Relaxed structures from a DFT study of Si on La's site in La2O3 (Ia-3)

They can include metastable forms and reference structures, such as a clean host or a free molecule. Learned potentials proposed many of the starting structures, and made any amorphous part.

A periodic cell (La63O96Si, charge -1), relaxed in r2SCAN:
160
Lattice="-11.3787 -11.3787 0 -11.3787 0 -11.3787 0 -11.3787 -11.3787" pbc="T T T"
O -13.073 -12.83 -21.577
O -15.932 -15.49 -21.3
O -18.561 -18.175 -21.168
La -14.593 -17.097 -19.929
La -13.885 -11.375 -19.885
La -17.062 -14.224 -19.576
La -11.299 -8.574 -19.58
Si -19.467 -22.442 -19.238
O -18.534 -15.902 -18.647
O -15.604 -12.537 -18.641
O -18.358 -21.222 -18.485
O -15.952 -18.686 -18.543
O -12.543 -12.959 -18.506
O -9.562 -10.478 -18.507
O -21.15 -18.585 -18.203
O -15.483 -15.616 -18.228
O -12.831 -9.921 -18.207
La -14.244 -19.569 -17.078
La -17.072 -17.072 -17.074
La -11.399 -17.056 -17.064
La -19.911 -14.552 -17.065
La -14.226 -13.898 -17.059
La -11.377 -5.7 -17.07
La -11.329 -11.443 -17.046
La -5.67 -11.352 -16.996
La -8.536 -8.82 -16.918
O -15.471 -9.906 -15.96
O -15.495 -21.284 -15.891
O -18.627 -18.518 -15.861
O -12.975 -15.603 -15.881
O -9.787 -12.853 -15.833
O -12.563 -18.64 -15.603
O -18.223 -15.475 -15.611
O -15.909 -12.961 -15.615
O -10.225 -9.8 -15.568
O -12.534 -7.277 -15.605
O -15.604 -18.212 -15.479
O -21.299 -15.917 -15.492
O -9.921 -15.862 -15.532
O -12.807 -12.554 -15.489
O -7.132 -10.185 -15.407
La -17.041 -19.876 -14.491
La -11.382 -14.23 -14.521
La -13.907 -17.061 -14.198
La -19.586 -17.04 -14.198
La -14.533 -11.37 -14.232
La -8.861 -11.379 -14.168
La -3.16 -11.368 -14.196
La -13.896 -5.687 -14.234
La -11.393 -19.908 -13.897
La -17.079 -14.204 -13.871
La -5.7 -14.214 -13.891
La -11.388 -8.537 -13.87
O -12.865 -21.576 -12.96
O -9.936 -18.185 -13.012
O -18.54 -12.513 -13.023
O -9.915 -6.861 -12.957
O -15.619 -15.913 -12.922
O -21.607 -12.93 -12.911
O -7.147 -12.524 -12.936
O -12.808 -10.233 -12.945
O -15.802 -9.786 -12.919
O -12.547 -15.481 -12.822
O -10.214 -12.965 -12.805
O -4.518 -9.788 -12.811
O -6.837 -7.251 -12.8
O -12.54 -4.103 -12.85
O -18.681 -15.612 -12.565
O -7.286 -15.569 -12.557
O -15.42 -12.847 -12.596
O -12.969 -18.525 -12.522
O -4.116 -12.84 -12.548
O -9.787 -9.913 -12.506
O -12.977 -7.156 -12.544
La -8.526 -19.566 -11.438
La -11.379 -17.065 -11.367
La -5.718 -17.07 -11.398
La -14.232 -14.538 -11.364
La -8.527 -13.892 -11.352
La -17.084 -11.415 -11.36
La -5.674 -11.375 -11.356
La -14.239 -8.88 -11.382
La -8.529 -8.194 -11.36
La -11.38 -5.692 -11.374
La -14.237 -3.181 -11.376
La -11.358 -0.025 -11.355
La -19.917 -13.86 -11.312
La -11.381 -11.375 -11.347
La -2.83 -8.855 -11.347
La -5.722 -5.628 -11.327
O -18.167 -9.491 -10.881
O -9.787 -15.602 -10.21
O -17.903 -13.374 -10.236
O -12.961 -12.84 -10.194
O -7.265 -9.911 -10.216
O -15.524 -7.172 -10.235
O -4.117 -7.146 -10.215
O -9.784 -4.295 -10.211
O -10.132 -1.381 -9.973
O -10.252 -18.642 -9.889
O -6.837 -12.954 -9.9
O -12.536 -9.797 -9.895
O -1.14 -9.78 -9.873
O -10.224 -7.288 -9.904
O -12.818 -15.901 -9.783
O -15.831 -15.522 -9.85
O -9.91 -12.54 -9.767
O -15.571 -10.25 -9.766
O -4.218 -10.21 -9.768
O -7.158 -6.84 -9.754
O -12.88 -4.571 -9.824
La -17.134 -8.596 -8.977
La -5.685 -8.525 -8.857
La -11.407 -2.861 -8.874
La -11.378 -14.225 -8.848
La -8.868 -17.074 -8.532
La -13.897 -11.37 -8.513
La -8.2 -11.37 -8.521
La -8.872 -5.678 -8.519
La -3.15 -5.694 -8.53
La -5.697 -2.785 -8.283
La -11.387 -8.527 -8.192
O -9.92 -10.214 -7.276
O -1.4 -6.909 -7.312
O -12.867 -6.841 -7.274
O -7.166 -4.411 -7.297
O -15.65 -12.501 -7.232
O -6.853 -9.786 -7.153
O -4.514 -7.264 -7.151
O -10.226 -15.5 -7.143
O -12.551 -12.973 -7.135
O -10.222 -4.102 -7.133
O -4.093 -4.21 -6.854
O -7.567 -1.062 -6.891
O -7.273 -12.841 -6.848
O -12.97 -9.907 -6.829
O -9.817 -7.144 -6.834
La -14.233 -13.891 -5.686
La -11.379 -11.372 -5.683
La -5.694 -11.37 -5.676
La -8.535 -8.849 -5.685
La -2.822 -8.21 -5.702
La -5.682 -5.653 -5.712
La -8.574 -3.111 -5.721
O -9.799 -12.837 -4.559
O -7.268 -7.114 -4.58
O -1.589 -4.235 -4.552
O -6.863 -4.039 -4.274
O -10.236 -9.775 -4.239
O -4.551 -1.561 -4.222
O -12.853 -12.532 -4.098
O -7.149 -10.18 -4.112
O -4.221 -6.834 -4.132
La -11.371 -14.213 -3.177
La -5.682 -8.521 -3.16
La -8.209 -5.653 -2.888
La -8.869 -11.368 -2.84
O -6.856 -7.157 -1.56
O -4.237 -4.526 -1.604
O -9.82 -9.897 -1.175

A periodic cell (La31O48Si, charge -1), relaxed in r2SCAN:
80
Lattice="0 0 -11.3787 0 11.3787 0 11.3787 0 0" pbc="T T T"
La 8.494 8.211 -11.358
La 2.908 8.864 -11.361
La 5.644 5.727 -11.334
La 5.656 11.342 -11.315
O 4.325 1.676 -10.561
O 7.234 4.226 -10.228
O 1.554 7.221 -10.195
O 9.821 9.914 -10.209
O 4.732 9.481 -10.135
O 10.195 1.617 -9.932
O 1.09 4.133 -9.911
O 6.893 7.225 -9.883
O 7.172 1.141 -9.772
O 4.165 4.562 -9.779
O 9.924 6.85 -9.776
O 1.444 10.474 -9.534
La 5.615 2.789 -8.881
La 11.328 8.492 -8.821
La 8.863 0.004 -8.529
La 2.478 5.695 -8.529
La 8.17 5.685 -8.524
Si 2.426 11.322 -8.487
La 11.329 2.877 -8.237
La 5.619 8.584 -8.163
O 1.445 0.91 -7.546
O 9.926 4.52 -7.279
O 4.171 6.801 -7.271
O 7.181 10.241 -7.293
O 6.888 4.145 -7.17
O 1.087 7.242 -7.145
O 10.198 9.764 -7.129
O 4.729 1.882 -6.92
O 1.557 4.157 -6.868
O 9.819 1.462 -6.841
O 7.236 7.148 -6.829
O 4.404 9.647 -6.406
La 5.676 0.032 -5.73
La 2.905 2.51 -5.696
La 8.487 3.168 -5.698
La 5.657 5.645 -5.71
La 11.362 5.673 -5.666
La 2.843 8.191 -5.658
La 8.479 8.843 -5.681
La 11.331 11.333 -5.64
O 7.302 1.478 -4.481
O 4.04 4.198 -4.519
O 9.776 7.143 -4.515
O 1.539 9.906 -4.501
O 1.124 1.57 -4.279
O 10.175 4.103 -4.228
O 4.518 7.202 -4.197
O 6.889 9.795 -4.192
O 4.197 1.164 -4.056
O 7.122 4.521 -4.1
O 1.421 6.833 -4.065
O 9.922 10.211 -4.103
La 5.673 2.832 -3.146
La 11.362 8.52 -3.145
La 3.164 5.685 -2.834
La 8.818 5.692 -2.84
La 2.497 11.377 -2.838
La 8.185 11.372 -2.83
La 11.354 2.857 -2.536
La 5.673 8.538 -2.535
O 9.92 1.164 -1.576
O 1.415 4.539 -1.61
O 7.12 6.851 -1.565
O 4.196 10.209 -1.623
O 6.868 1.574 -1.471
O 4.52 4.155 -1.472
O 10.178 7.274 -1.453
O 1.124 9.804 -1.402
O 1.532 1.47 -1.182
O 9.773 4.238 -1.166
O 4.04 7.173 -1.156
O 7.29 9.895 -1.181
La 11.33 0.041 -0.036
La 8.479 2.533 -0.004
La 2.838 3.178 -0.015
La 11.362 5.705 -0.013

A periodic cell (La31O48Si, charge -1), relaxed in r2SCAN:
80
Lattice="0 0 -11.3787 0 11.3787 0 11.3787 0 0" pbc="T T T"
La 5.642 5.742 -11.36
La 8.506 8.198 -11.363
La 0.018 11.346 -11.364
La 2.853 8.911 -11.305
La 5.695 11.33 -11.336
O 4.423 1.723 -10.616
O 7.236 4.199 -10.24
O 1.613 7.095 -10.223
O 4.82 9.461 -10.171
O 9.71 9.92 -10.207
O 1.264 10.023 -9.962
O 10.238 1.596 -9.899
O 1.132 4.09 -9.907
O 6.901 7.203 -9.885
O 7.196 1.153 -9.762
O 4.206 4.556 -9.786
O 9.91 6.803 -9.812
La 5.671 2.827 -8.975
La 11.364 8.507 -8.878
La 8.18 5.669 -8.555
La 2.507 5.679 -8.535
La 8.881 11.377 -8.525
La 0.009 2.852 -8.227
La 5.649 8.589 -8.209
Si 3.085 0.478 -8.067
O 1.688 1.028 -7.302
O 4.251 1.469 -7.293
O 9.928 4.491 -7.311
O 4.218 6.836 -7.289
O 7.167 10.248 -7.268
O 6.82 4.044 -7.154
O 1.147 7.236 -7.152
O 10.221 9.785 -7.134
O 9.897 1.462 -6.837
O 1.564 4.18 -6.829
O 7.289 7.134 -6.85
O 4.244 9.824 -6.601
La 8.536 3.158 -5.698
La 5.696 5.695 -5.709
La 11.356 5.699 -5.697
La 2.851 8.2 -5.698
La 8.521 8.851 -5.703
La 0.004 11.308 -5.67
La 5.69 11.341 -5.68
La 2.825 2.589 -5.569
O 7.289 1.473 -4.545
O 4.114 4.236 -4.533
O 9.769 7.143 -4.529
O 1.577 9.909 -4.532
O 1.145 1.597 -4.256
O 10.205 4.102 -4.236
O 4.54 7.256 -4.23
O 6.849 9.8 -4.246
O 4.232 1.222 -4.118
O 7.159 4.527 -4.12
O 1.434 6.835 -4.112
O 9.935 10.211 -4.128
La 0.007 8.522 -3.161
La 5.721 2.853 -3.132
La 8.211 0.001 -2.848
La 3.172 5.72 -2.841
La 8.849 5.684 -2.836
La 2.523 11.366 -2.831
La 11.356 2.836 -2.511
La 5.667 8.552 -2.51
O 9.914 1.16 -1.596
O 1.44 4.528 -1.626
O 7.128 6.844 -1.586
O 4.229 10.254 -1.63
O 6.913 1.575 -1.492
O 4.532 4.17 -1.5
O 10.205 7.273 -1.463
O 1.164 9.815 -1.529
O 1.575 1.464 -1.185
O 9.782 4.22 -1.16
O 4.069 7.166 -1.192
O 7.318 9.893 -1.227
La 8.534 2.494 -0.004
La 2.86 3.173 -0.038
La 0.007 5.693 -0.006

A periodic cell (La31O48Si, charge -1), relaxed in r2SCAN:
80
Lattice="0 0 -11.3787 0 11.3787 0 11.3787 0 0" pbc="T T T"
La 8.528 2.497 -11.376
La 5.641 5.744 -11.352
La 8.501 8.207 -11.352
La 0.018 11.347 -11.358
La 2.85 8.916 -11.294
La 5.679 11.335 -11.321
O 4.367 1.696 -10.543
O 7.229 4.199 -10.228
O 1.606 7.1 -10.218
O 9.705 9.925 -10.199
O 4.804 9.476 -10.149
O 1.262 10.029 -9.962
O 10.232 1.603 -9.896
O 1.129 4.098 -9.898
O 6.898 7.205 -9.878
O 7.185 1.158 -9.761
O 4.207 4.555 -9.781
O 9.91 6.81 -9.802
La 5.67 2.83 -8.953
La 11.368 8.518 -8.869
La 8.875 0.007 -8.521
La 2.506 5.69 -8.527
La 8.182 5.671 -8.546
La 11.377 2.866 -8.221
La 5.642 8.585 -8.194
Si 3.054 0.501 -8.07
O 1.658 1.089 -7.323
O 4.237 1.48 -7.283
O 9.923 4.503 -7.297
O 4.219 6.82 -7.278
O 7.17 10.254 -7.266
O 6.817 4.052 -7.141
O 1.138 7.238 -7.146
O 10.218 9.796 -7.125
O 9.886 1.468 -6.828
O 1.561 4.197 -6.817
O 7.29 7.142 -6.849
O 4.317 9.756 -6.519
La 8.534 3.168 -5.687
La 5.702 5.705 -5.692
La 11.354 5.701 -5.684
La 2.85 8.192 -5.689
La 8.518 8.858 -5.691
La 0.002 11.317 -5.667
La 5.693 11.347 -5.67
La 2.817 2.601 -5.557
O 7.299 1.478 -4.519
O 4.114 4.24 -4.523
O 9.771 7.154 -4.526
O 1.573 9.913 -4.533
O 1.14 1.605 -4.249
O 10.203 4.107 -4.222
O 4.535 7.247 -4.211
O 6.857 9.812 -4.232
O 4.226 1.223 -4.113
O 7.158 4.525 -4.104
O 1.434 6.839 -4.091
O 9.935 10.227 -4.127
La 0.001 8.529 -3.154
La 5.713 2.85 -3.13
La 3.174 5.718 -2.828
La 8.845 5.699 -2.835
La 2.519 11.368 -2.83
La 8.21 11.377 -2.827
La 11.357 2.842 -2.497
La 5.673 8.548 -2.507
O 9.91 1.165 -1.587
O 1.438 4.533 -1.616
O 7.127 6.847 -1.575
O 4.224 10.251 -1.624
O 6.896 1.577 -1.477
O 4.531 4.158 -1.483
O 10.202 7.279 -1.454
O 1.161 9.819 -1.528
O 1.575 1.463 -1.182
O 9.773 4.227 -1.158
O 4.07 7.171 -1.18
O 7.302 9.896 -1.207
La 2.85 3.175 -0.026
La 0.004 5.694 -0.003

A periodic cell (La31O48Si, charge +1), relaxed in HSE06:
80
Lattice="0 0 -11.3787 0 11.3787 0 11.3787 0 0" pbc="T T T"
La 0.03 0.065 -11.367
La 8.495 2.515 -11.376
La 2.771 3.191 -11.366
La 8.528 8.21 -11.357
La 2.923 8.863 -11.371
La 5.681 5.68 -11.349
La 5.684 11.281 -11.341
O 4.893 9.401 -10.289
O 7.246 4.215 -10.226
O 1.596 7.2 -10.193
O 9.891 9.941 -10.201
O 10.203 1.601 -9.907
O 1.135 4.136 -9.931
O 6.904 7.222 -9.874
O 7.105 1.145 -9.789
O 4.187 4.428 -9.772
O 9.957 6.899 -9.781
O 3.682 0.983 -9.556
O 1.768 10.436 -9.507
La 5.665 2.8 -8.77
La 0.036 8.55 -8.846
Si 2.79 -0.001 -8.536
La 8.877 0 -8.536
La 2.508 5.689 -8.536
La 8.204 5.69 -8.536
La 5.665 8.58 -8.303
La 0.037 2.829 -8.228
O 1.769 0.944 -7.567
O 3.677 10.39 -7.516
O 9.957 4.479 -7.291
O 4.188 6.95 -7.302
O 7.105 10.235 -7.283
O 6.904 4.156 -7.198
O 10.203 9.778 -7.166
O 1.134 7.243 -7.142
O 9.891 1.439 -6.871
O 1.596 4.178 -6.88
O 4.893 1.976 -6.784
O 7.246 7.165 -6.847
La 5.686 0.099 -5.73
La 2.925 2.516 -5.702
La 8.528 3.17 -5.716
La 5.681 5.699 -5.724
La 11.359 5.659 -5.691
La 2.771 8.189 -5.708
La 8.495 8.863 -5.696
La 0.03 11.313 -5.706
O 7.272 1.437 -4.55
O 4.075 4.237 -4.5
O 9.796 7.152 -4.521
O 1.606 9.893 -4.529
O 1.144 1.562 -4.297
O 4.502 7.315 -4.273
O 10.193 4.097 -4.23
O 1.475 6.872 -4.152
O 6.841 9.81 -4.225
O 4.211 1.129 -4.083
O 7.134 4.527 -4.14
O 9.953 10.232 -4.136
La 5.677 2.839 -3.183
La 11.363 8.536 -3.162
La 2.504 0 -2.847
La 8.193 0 -2.846
La 3.173 5.69 -2.848
La 8.84 5.69 -2.848
La 11.363 2.844 -2.533
La 5.677 8.54 -2.511
O 9.953 1.148 -1.558
O 7.134 6.853 -1.553
O 4.211 10.25 -1.61
O 6.84 1.569 -1.468
O 1.475 4.508 -1.542
O 10.192 7.281 -1.464
O 4.502 4.066 -1.422
O 1.143 9.816 -1.397
O 1.605 1.487 -1.164
O 9.796 4.227 -1.173
O 4.075 7.142 -1.195
O 7.271 9.941 -1.143
La 11.358 5.721 -0.003

A periodic cell (La31O48Si, charge -1), relaxed in HSE06:
80
Lattice="0 0 -11.3787 0 11.3787 0 11.3787 0 0" pbc="T T T"
La 8.519 2.477 -11.368
La 5.624 5.727 -11.366
La 2.829 8.891 -11.304
La 0.01 11.339 -11.336
La 5.669 11.33 -11.348
O 4.565 1.86 -10.855
O 7.212 4.19 -10.241
O 1.589 7.07 -10.217
O 4.834 9.394 -10.218
O 9.671 9.908 -10.189
O 1.228 9.965 -9.974
O 10.228 1.575 -9.87
O 1.111 4.091 -9.886
O 6.889 7.209 -9.867
O 7.179 1.126 -9.754
O 4.184 4.567 -9.766
O 9.89 6.798 -9.827
La 5.623 2.78 -8.987
La 11.332 8.498 -8.877
La 8.169 5.637 -8.563
La 2.487 5.681 -8.533
La 8.864 11.374 -8.508
La 5.675 8.573 -8.286
La 0.052 2.8 -8.201
Si 3.275 0.292 -7.857
O 9.944 4.461 -7.323
O 4.198 6.959 -7.303
O 6.816 4.076 -7.171
O 7.096 10.235 -7.246
O 1.802 0.886 -7.122
O 4.38 1.522 -7.12
O 1.139 7.246 -7.138
O 10.182 9.772 -7.127
O 7.275 7.136 -6.869
O 3.795 10.307 -6.871
O 9.901 1.453 -6.83
O 1.567 4.164 -6.83
La 8.524 3.171 -5.721
La 5.679 5.71 -5.725
La 11.355 5.679 -5.697
La 2.79 8.245 -5.725
La 8.5 8.852 -5.692
La 0.025 11.304 -5.671
La 5.694 0.016 -5.625
La 2.831 2.547 -5.554
O 7.263 1.466 -4.576
O 4.121 4.26 -4.543
O 9.764 7.127 -4.54
O 1.563 9.889 -4.495
O 4.501 7.33 -4.283
O 1.125 1.58 -4.213
O 10.188 4.097 -4.24
O 1.446 6.872 -4.17
O 6.807 9.801 -4.245
O 7.148 4.541 -4.141
O 9.918 10.19 -4.12
O 4.241 1.217 -4.047
La 11.365 8.523 -3.168
La 5.707 2.876 -3.119
La 3.166 5.734 -2.868
La 8.844 5.677 -2.844
La 2.494 11.367 -2.8
La 8.212 11.376 -2.837
La 11.344 2.825 -2.499
La 5.654 8.542 -2.491
O 9.909 1.145 -1.577
O 1.433 4.541 -1.641
O 7.118 6.831 -1.575
O 4.207 10.237 -1.625
O 6.952 1.581 -1.526
O 4.52 4.221 -1.528
O 10.193 7.257 -1.467
O 1.139 9.812 -1.519
O 1.553 1.466 -1.156
O 9.764 4.205 -1.162
O 4.055 7.161 -1.214
O 7.308 9.891 -1.239
La 2.845 3.189 -0.051
La 11.363 5.672 0.001
La 8.499 8.185 0.001

A periodic cell (La31O48Si, net moment 1 μB), relaxed in HSE06:
80
Lattice="0 0 -11.3787 0 11.3787 0 11.3787 0 0" pbc="T T T"
La 0.018 0.072 -11.365
La 8.501 2.521 -11.372
La 5.683 5.697 -11.356
La 8.528 8.223 -11.369
La 2.929 8.852 -11.371
O 4.852 9.43 -10.268
O 7.25 4.227 -10.224
O 1.592 7.185 -10.196
O 9.879 9.935 -10.193
O 10.197 1.595 -9.892
O 1.12 4.124 -9.925
O 6.912 7.246 -9.874
O 7.1 1.154 -9.797
O 4.19 4.427 -9.791
O 9.959 6.892 -9.786
O 3.679 0.961 -9.482
O 1.755 10.414 -9.464
La 5.651 2.79 -8.787
La 0.034 8.541 -8.841
La 2.506 5.669 -8.555
La 8.872 0.001 -8.534
La 8.206 5.69 -8.54
Si 2.778 11.352 -8.491
La 5.658 8.586 -8.316
La 0.034 2.83 -8.228
O 1.751 0.918 -7.523
O 3.66 10.36 -7.461
O 9.953 4.485 -7.292
O 4.188 6.938 -7.317
O 7.109 10.229 -7.299
O 6.901 4.157 -7.2
O 10.209 9.777 -7.161
O 1.131 7.238 -7.145
O 9.884 1.436 -6.858
O 1.593 4.176 -6.882
O 4.894 1.98 -6.797
O 7.251 7.157 -6.846
La 5.691 0.104 -5.738
La 2.93 2.509 -5.701
La 8.507 3.169 -5.702
La 5.681 5.684 -5.716
La 11.357 5.657 -5.69
La 2.777 8.203 -5.718
La 8.496 8.858 -5.701
La 0.051 11.318 -5.688
O 7.268 1.437 -4.55
O 4.068 4.227 -4.503
O 9.799 7.153 -4.525
O 1.618 9.898 -4.518
O 1.149 1.578 -4.284
O 4.502 7.31 -4.293
O 10.18 4.104 -4.236
O 1.468 6.886 -4.165
O 6.848 9.809 -4.25
O 4.211 1.104 -4.137
O 7.129 4.533 -4.129
O 9.965 10.222 -4.14
La 0.002 8.549 -3.156
La 5.635 2.796 -3.107
La 3.183 5.704 -2.854
La 8.206 0 -2.847
La 2.557 0.051 -2.784
La 8.84 5.692 -2.849
La 11.356 2.84 -2.53
La 5.687 8.54 -2.527
O 9.95 1.138 -1.551
O 1.482 4.508 -1.576
O 7.15 6.856 -1.55
O 4.209 10.157 -1.643
O 6.945 1.582 -1.494
O 4.53 4.197 -1.46
O 10.205 7.284 -1.464
O 1.146 9.827 -1.379
O 9.798 4.234 -1.173
O 4.082 7.152 -1.19
O 7.272 9.934 -1.183
O 1.505 1.51 -1.149
La 2.832 3.158 -0.062
La 11.371 5.702 -0.003
La 5.629 11.34 0.001

A periodic cell (La31O48Si, charge +1), relaxed in DD-RSH-CAM:
80
Lattice="0 0 -11.3787 0 11.3787 0 11.3787 0 0" pbc="T T T"
La 0.031 0.07 -11.369
La 8.493 2.511 -11.377
La 2.76 3.206 -11.374
La 8.528 8.205 -11.354
La 2.928 8.865 -11.372
La 5.682 5.679 -11.35
La 5.694 11.268 -11.339
O 4.895 9.396 -10.292
O 7.245 4.216 -10.225
O 1.594 7.203 -10.188
O 9.897 9.943 -10.197
O 10.198 1.6 -9.906
O 1.132 4.144 -9.931
O 6.906 7.219 -9.874
O 7.102 1.151 -9.792
O 4.185 4.424 -9.776
O 9.957 6.902 -9.784
O 3.675 0.972 -9.543
O 1.774 10.442 -9.5
La 5.662 2.801 -8.768
La 0.035 8.549 -8.848
La 8.883 -0.001 -8.537
La 2.503 5.688 -8.535
La 8.196 5.69 -8.536
Si 2.787 11.377 -8.537
La 5.665 8.58 -8.305
La 0.036 2.829 -8.226
O 1.776 0.937 -7.574
O 3.67 10.4 -7.53
O 9.957 4.475 -7.289
O 4.186 6.956 -7.299
O 7.102 10.231 -7.279
O 6.907 4.158 -7.199
O 10.199 9.78 -7.167
O 1.133 7.237 -7.142
O 9.896 1.437 -6.877
O 1.593 4.175 -6.883
O 4.896 1.98 -6.781
O 7.244 7.163 -6.846
La 5.694 0.111 -5.728
La 2.93 2.514 -5.703
La 8.529 3.175 -5.716
La 5.68 5.698 -5.725
La 11.355 5.658 -5.693
La 2.76 8.174 -5.699
La 8.495 8.867 -5.698
La 0.029 11.31 -5.702
O 7.271 1.438 -4.55
O 4.077 4.235 -4.497
O 9.799 7.152 -4.516
O 1.602 9.889 -4.525
O 1.149 1.556 -4.299
O 4.5 7.308 -4.269
O 10.19 4.1 -4.23
O 1.474 6.871 -4.154
O 6.85 9.811 -4.221
O 4.212 1.133 -4.084
O 7.135 4.525 -4.145
O 9.956 10.229 -4.138
La 5.678 2.84 -3.188
La 11.363 8.537 -3.164
La 2.502 0 -2.847
La 8.188 0.001 -2.846
La 3.179 5.691 -2.847
La 8.844 5.689 -2.847
La 11.362 2.842 -2.53
La 5.676 8.54 -2.506
O 9.956 1.15 -1.556
O 4.212 10.247 -1.607
O 6.848 1.568 -1.473
O 1.474 4.508 -1.541
O 7.136 6.856 -1.55
O 10.188 7.28 -1.464
O 4.499 4.072 -1.426
O 1.147 9.823 -1.396
O 1.603 1.49 -1.17
O 9.8 4.228 -1.177
O 4.078 7.143 -1.196
O 7.271 9.94 -1.144
La 11.356 5.723 -0.002

A periodic cell (La31O48Si, charge -1), relaxed in DD-RSH-CAM:
80
Lattice="0 0 -11.3787 0 11.3787 0 11.3787 0 0" pbc="T T T"
La 8.517 2.472 -11.377
La 2.828 8.884 -11.305
La 0.011 11.338 -11.338
La 5.66 11.329 -11.349
O 4.578 1.871 -10.877
O 7.208 4.188 -10.237
O 1.59 7.058 -10.212
O 4.836 9.384 -10.229
O 9.666 9.907 -10.187
O 1.204 9.936 -10.001
O 10.223 1.571 -9.874
O 1.109 4.096 -9.89
O 6.891 7.204 -9.873
O 7.181 1.128 -9.763
O 4.182 4.57 -9.782
O 9.888 6.797 -9.837
La 5.621 2.78 -9.004
La 11.325 8.49 -8.884
La 8.161 5.64 -8.563
La 2.487 5.676 -8.538
La 8.867 11.372 -8.516
La 5.683 8.568 -8.3
La 0.035 2.819 -8.202
Si 3.279 0.304 -7.79
O 9.938 4.464 -7.32
O 4.202 6.97 -7.307
O 6.824 4.085 -7.168
O 7.094 10.227 -7.243
O 1.822 0.877 -7.077
O 4.369 1.514 -7.097
O 1.143 7.239 -7.14
O 10.181 9.777 -7.129
O 7.275 7.135 -6.872
O 9.904 1.456 -6.837
O 1.558 4.161 -6.828
O 3.798 10.329 -6.841
La 8.523 3.179 -5.715
La 5.681 5.713 -5.726
La 11.353 5.683 -5.697
La 2.787 8.236 -5.721
La 8.505 8.854 -5.698
La 0.024 11.306 -5.666
La 5.706 0.014 -5.615
La 2.827 2.55 -5.537
O 7.263 1.467 -4.576
O 4.123 4.265 -4.539
O 9.768 7.127 -4.536
O 1.554 9.885 -4.493
O 4.499 7.325 -4.282
O 1.129 1.581 -4.205
O 10.186 4.105 -4.239
O 1.445 6.873 -4.174
O 6.817 9.805 -4.246
O 7.149 4.543 -4.142
O 9.921 10.185 -4.122
O 4.246 1.226 -4.043
La 11.366 8.524 -3.172
La 5.71 2.877 -3.122
La 3.171 5.734 -2.866
La 8.85 5.679 -2.843
La 2.488 11.361 -2.798
La 8.212 11.377 -2.833
La 11.343 2.825 -2.495
La 5.652 8.549 -2.489
O 9.91 1.148 -1.578
O 1.436 4.535 -1.639
O 7.118 6.838 -1.576
O 4.201 10.233 -1.623
O 6.958 1.58 -1.532
O 4.517 4.221 -1.532
O 10.191 7.258 -1.468
O 1.139 9.818 -1.527
O 1.55 1.465 -1.16
O 9.769 4.207 -1.165
O 4.064 7.155 -1.22
O 7.304 9.893 -1.245
La 2.846 3.187 -0.054
La 5.629 5.722 0
La 11.367 5.674 -0.003
La 8.498 8.183 -0.001

A periodic cell (La31O48Si, net moment 1 μB), relaxed in DD-RSH-CAM:
80
Lattice="0 0 -11.3787 0 11.3787 0 11.3787 0 0" pbc="T T T"
La 0.019 0.075 -11.365
La 8.501 2.517 -11.371
La 5.679 5.701 -11.353
La 8.528 8.22 -11.366
La 2.934 8.858 -11.374
La 5.636 11.334 -11.374
O 4.857 9.427 -10.274
O 7.248 4.232 -10.229
O 1.592 7.189 -10.196
O 9.882 9.938 -10.187
O 10.193 1.593 -9.89
O 1.119 4.13 -9.923
O 6.914 7.248 -9.871
O 7.096 1.159 -9.805
O 4.183 4.42 -9.795
O 9.958 6.897 -9.789
O 3.672 0.941 -9.448
O 1.762 10.414 -9.444
La 5.646 2.785 -8.793
La 0.035 8.545 -8.847
La 2.498 5.671 -8.554
La 8.875 0.001 -8.533
La 8.196 5.69 -8.54
Si 2.775 11.344 -8.479
La 5.656 8.586 -8.316
La 0.037 2.829 -8.224
O 1.758 0.902 -7.519
O 3.646 10.359 -7.464
O 9.955 4.481 -7.293
O 4.186 6.945 -7.315
O 7.104 10.224 -7.293
O 6.901 4.157 -7.207
O 10.201 9.777 -7.166
O 1.129 7.235 -7.149
O 9.888 1.436 -6.866
O 1.594 4.17 -6.887
O 4.899 1.985 -6.792
O 7.251 7.155 -6.843
La 5.696 0.11 -5.735
La 2.934 2.506 -5.699
La 8.506 3.175 -5.709
La 5.68 5.682 -5.72
La 11.357 5.658 -5.694
La 2.767 8.197 -5.716
La 8.497 8.863 -5.7
La 0.051 11.313 -5.69
O 7.263 1.435 -4.554
O 4.068 4.223 -4.501
O 9.804 7.154 -4.521
O 1.615 9.898 -4.513
O 1.153 1.57 -4.284
O 4.5 7.307 -4.29
O 10.176 4.105 -4.24
O 1.47 6.891 -4.172
O 6.856 9.809 -4.244
O 4.21 1.105 -4.134
O 7.13 4.529 -4.137
O 9.972 10.223 -4.14
La 0.004 8.551 -3.163
La 5.633 2.793 -3.117
La 3.188 5.706 -2.86
La 8.843 5.693 -2.852
La 8.2 -0.001 -2.846
La 2.55 0.052 -2.779
La 11.357 2.84 -2.528
La 5.691 8.541 -2.518
O 1.488 4.505 -1.57
O 4.21 10.154 -1.645
O 9.958 1.138 -1.548
O 6.959 1.587 -1.504
O 4.53 4.204 -1.469
O 7.151 6.855 -1.542
O 10.201 7.284 -1.464
O 1.151 9.837 -1.378
O 1.502 1.515 -1.155
O 9.803 4.233 -1.181
O 4.081 7.156 -1.193
O 7.269 9.94 -1.182
La 2.828 3.174 -0.071
La 11.366 5.703 0.001
